Relaxed structures: Ti2PSb

In Ti2PSb, one Sb atom in 8 was replaced by Ge or Sn. All runs used one cell of 32 atoms, in which the atoms and the lattice relaxed.

Ti2PSb (P63/mmc), relaxed in PBEsol+SOC (our DFT code):
{"group": "P6_3/mmc", "cell": {"a": 3.594, "c": 12.489}, "sites": [["P", "2a", 0, 0, 0], ["Sb", "2d", "1/3", "2/3", 0.75], ["Ti", "4f", "1/3", "2/3", 0.1003]]}

Ti2PSb (P63/mmc), relaxed in r2SCAN+SOC (our DFT code):
{"group": "P6_3/mmc", "cell": {"a": 3.641, "c": 12.56}, "sites": [["P", "2a", 0, 0, 0], ["Sb", "2c", "1/3", "2/3", 0.25], ["Ti", "4f", "1/3", "2/3", 0.6006]]}

Ti2PSb (P63/mmc), relaxed in HISS (our DFT code):
{"group": "P6_3/mmc", "cell": {"a": 3.6, "c": 12.413}, "sites": [["P", "2a", 0, 0, 0], ["Sb", "2c", "1/3", "2/3", 0.25], ["Ti", "4f", "1/3", "2/3", 0.6002]]}

Ge substituting for Sb in Ti2PSb (P63/mmc), 1 in 8, relaxed in r2SCAN (our DFT code):
{"group": "P-6m2", "cell": {"a": 7.253, "c": 12.52}, "sites": [["Ge", "1a", 0, 0, 0], ["P", "2h", "1/3", "2/3", 0.2434], ["P", "6n", 0.3327, 0.1663, 0.249], ["Sb", "1f", "2/3", "1/3", 0.5], ["Sb", "3j", 0.5009, 0.0019, 0], ["Sb", "3k", 0.1671, 0.3343, 0.5], ["Ti", "2g", 0, 0, 0.3506], ["Ti", "2i", "2/3", "1/3", 0.149], ["Ti", "6n", 0.0021, 0.501, 0.3495], ["Ti", "6n", 0.1614, 0.3228, 0.1442]]}

Ge substituting for Sb in Ti2PSb (P63/mmc), 1 in 8, relaxed in PBEsol (VASP):
{"group": "P-6m2", "cell": {"a": 7.161, "c": 12.458}, "sites": [["Ge", "1a", 0, 0, 0], ["P", "2h", "1/3", "2/3", 0.2429], ["P", "6n", 0.3328, 0.1664, 0.2492], ["Sb", "1f", "2/3", "1/3", 0.5], ["Sb", "3j", 0.5008, 0.0016, 0], ["Sb", "3k", 0.1671, 0.3342, 0.5], ["Ti", "2g", 0, 0, 0.3504], ["Ti", "2i", "2/3", "1/3", 0.1493], ["Ti", "6n", 0.0027, 0.5014, 0.3491], ["Ti", "6n", 0.1614, 0.3228, 0.1448]]}

Ge substituting for Sb in Ti2PSb (P63/mmc), 1 in 8, relaxed in PBEsol+SOC (our DFT code):
{"group": "P-6m2", "cell": {"a": 7.163, "c": 12.442}, "sites": [["Ge", "1a", 0, 0, 0], ["P", "2h", "1/3", "2/3", 0.2429], ["P", "6n", 0.3329, 0.1664, 0.2492], ["Sb", "1f", "2/3", "1/3", 0.5], ["Sb", "3j", 0.5008, 0.0015, 0], ["Sb", "3k", 0.1671, 0.3342, 0.5], ["Ti", "2g", 0, 0, 0.3504], ["Ti", "2i", "2/3", "1/3", 0.1492], ["Ti", "6n", 0.0027, 0.5014, 0.3492], ["Ti", "6n", 0.1614, 0.3228, 0.1447]]}

Ge substituting for Sb in Ti2PSb (P63/mmc), 1 in 8, relaxed in r2SCAN+SOC (our DFT code):
{"group": "P-6m2", "cell": {"a": 7.256, "c": 12.509}, "sites": [["Ge", "1a", 0, 0, 0], ["P", "2h", "1/3", "2/3", 0.2434], ["P", "6n", 0.3327, 0.1663, 0.249], ["Sb", "1f", "2/3", "1/3", 0.5], ["Sb", "3j", 0.5009, 0.0019, 0], ["Sb", "3k", 0.1671, 0.3343, 0.5], ["Ti", "2g", 0, 0, 0.3506], ["Ti", "2i", "2/3", "1/3", 0.149], ["Ti", "6n", 0.0021, 0.501, 0.3495], ["Ti", "6n", 0.1613, 0.3227, 0.1441]]}

Ge substituting for Sb in Ti2PSb (P63/mmc), 1 in 8, relaxed in HISS (our DFT code):
{"group": "P-6m2", "cell": {"a": 7.169, "c": 12.383}, "sites": [["Ge", "1a", 0, 0, 0], ["P", "2h", "1/3", "2/3", 0.2437], ["P", "6n", 0.3325, 0.1662, 0.2491], ["Sb", "1f", "2/3", "1/3", 0.5], ["Sb", "3j", 0.5011, 0.0023, 0], ["Sb", "3k", 0.1672, 0.3344, 0.5], ["Ti", "2g", 0, 0, 0.3505], ["Ti", "2i", "2/3", "1/3", 0.1495], ["Ti", "6n", 0.0018, 0.5009, 0.3494], ["Ti", "6n", 0.1619, 0.3238, 0.1447]]}

Ge substituting for Sb in Ti2PSb (P63/mmc), 1 in 8, relaxed in HSE06 (our DFT code):
{"group": "P-6m2", "cell": {"a": 7.193, "c": 12.445}, "sites": [["Ge", "1a", 0, 0, 0], ["P", "2h", "1/3", "2/3", 0.2436], ["P", "6n", 0.3326, 0.1663, 0.2491], ["Sb", "1f", "2/3", "1/3", 0.5], ["Sb", "3j", 0.501, 0.002, 0], ["Sb", "3k", 0.1672, 0.3343, 0.5], ["Ti", "2g", 0, 0, 0.3504], ["Ti", "2i", "2/3", "1/3", 0.1494], ["Ti", "6n", 0.0019, 0.501, 0.3493], ["Ti", "6n", 0.1618, 0.3236, 0.1448]]}

Sn substituting for Sb in Ti2PSb (P63/mmc), 1 in 8, relaxed in r2SCAN (our DFT code):
{"group": "P-6m2", "cell": {"a": 7.263, "c": 12.635}, "sites": [["P", "2h", "1/3", "2/3", 0.2511], ["P", "6n", 0.3329, 0.1664, 0.2499], ["Sb", "1f", "2/3", "1/3", 0.5], ["Sb", "3j", 0.5001, 0.0002, 0], ["Sb", "3k", 0.1666, 0.3332, 0.5], ["Sn", "1a", 0, 0, 0], ["Ti", "2g", 0, 0, 0.3509], ["Ti", "2i", "2/3", "1/3", 0.1495], ["Ti", "6n", 0.1681, 0.3361, 0.1502], ["Ti", "6n", 0.5004, 0.0008, 0.3512]]}

Sn substituting for Sb in Ti2PSb (P63/mmc), 1 in 8, relaxed in PBEsol (VASP):
{"group": "P-6m2", "cell": {"a": 7.168, "c": 12.581}, "sites": [["P", "2h", "1/3", "2/3", 0.2516], ["P", "6n", 0.3327, 0.1664, 0.25], ["Sb", "1f", "2/3", "1/3", 0.5], ["Sb", "3j", 0.5001, 0.0001, 0], ["Sb", "3k", 0.1667, 0.3333, 0.5], ["Sn", "1a", 0, 0, 0], ["Ti", "2g", 0, 0, 0.3505], ["Ti", "2i", "2/3", "1/3", 0.1499], ["Ti", "6n", 0.1684, 0.3368, 0.1509], ["Ti", "6n", 0.5006, 0.0011, 0.3509]]}

Sn substituting for Sb in Ti2PSb (P63/mmc), 1 in 8, relaxed in PBEsol+SOC (our DFT code):
{"group": "P-6m2", "cell": {"a": 7.167, "c": 12.571}, "sites": [["P", "2h", "1/3", "2/3", 0.2516], ["P", "6n", 0.3327, 0.1664, 0.25], ["Sb", "1f", "2/3", "1/3", 0.5], ["Sb", "3j", 0.5001, 0.0002, 0], ["Sb", "3k", 0.1667, 0.3333, 0.5], ["Sn", "1a", 0, 0, 0], ["Ti", "2g", 0, 0, 0.3506], ["Ti", "2i", "2/3", "1/3", 0.1499], ["Ti", "6n", 0.1684, 0.3369, 0.1509], ["Ti", "6n", 0.5006, 0.0011, 0.3509]]}

Sn substituting for Sb in Ti2PSb (P63/mmc), 1 in 8, relaxed in r2SCAN+SOC (our DFT code):
{"group": "P-6m2", "cell": {"a": 7.266, "c": 12.622}, "sites": [["P", "2h", "1/3", "2/3", 0.2511], ["P", "6n", 0.3329, 0.1664, 0.2499], ["Sb", "1f", "2/3", "1/3", 0.5], ["Sb", "3j", 0.5001, 0.0003, 0], ["Sb", "3k", 0.1666, 0.3332, 0.5], ["Sn", "1a", 0, 0, 0], ["Ti", "2g", 0, 0, 0.3509], ["Ti", "2i", "2/3", "1/3", 0.1495], ["Ti", "6n", 0.168, 0.3361, 0.1502], ["Ti", "6n", 0.5004, 0.0008, 0.3512]]}

Sn substituting for Sb in Ti2PSb (P63/mmc), 1 in 8, relaxed in HISS (our DFT code):
{"group": "P-6m2", "cell": {"a": 7.184, "c": 12.481}, "sites": [["P", "2h", "1/3", "2/3", 0.251], ["P", "6n", 0.3329, 0.1664, 0.2499], ["Sb", "1f", "2/3", "1/3", 0.5], ["Sb", "3j", 0.5002, 0.0005, 0], ["Sb", "3k", 0.1665, 0.3331, 0.5], ["Sn", "1a", 0, 0, 0], ["Ti", "2g", 0, 0, 0.3506], ["Ti", "2i", "2/3", "1/3", 0.15], ["Ti", "6n", 0.1682, 0.3365, 0.1505], ["Ti", "6n", 0.5003, 0.0007, 0.3509]]}

Sn substituting for Sb in Ti2PSb (P63/mmc), 1 in 8, relaxed in HSE06 (our DFT code):
{"group": "P-6m2", "cell": {"a": 7.206, "c": 12.549}, "sites": [["P", "2h", "1/3", "2/3", 0.2512], ["P", "6n", 0.3328, 0.1664, 0.2499], ["Sb", "1f", "2/3", "1/3", 0.5], ["Sb", "3j", 0.5002, 0.0004, 0], ["Sb", "3k", 0.1666, 0.3331, 0.5], ["Sn", "1a", 0, 0, 0], ["Ti", "2g", 0, 0, 0.3506], ["Ti", "2i", "2/3", "1/3", 0.15], ["Ti", "6n", 0.1683, 0.3366, 0.1506], ["Ti", "6n", 0.5004, 0.0007, 0.3509]]}
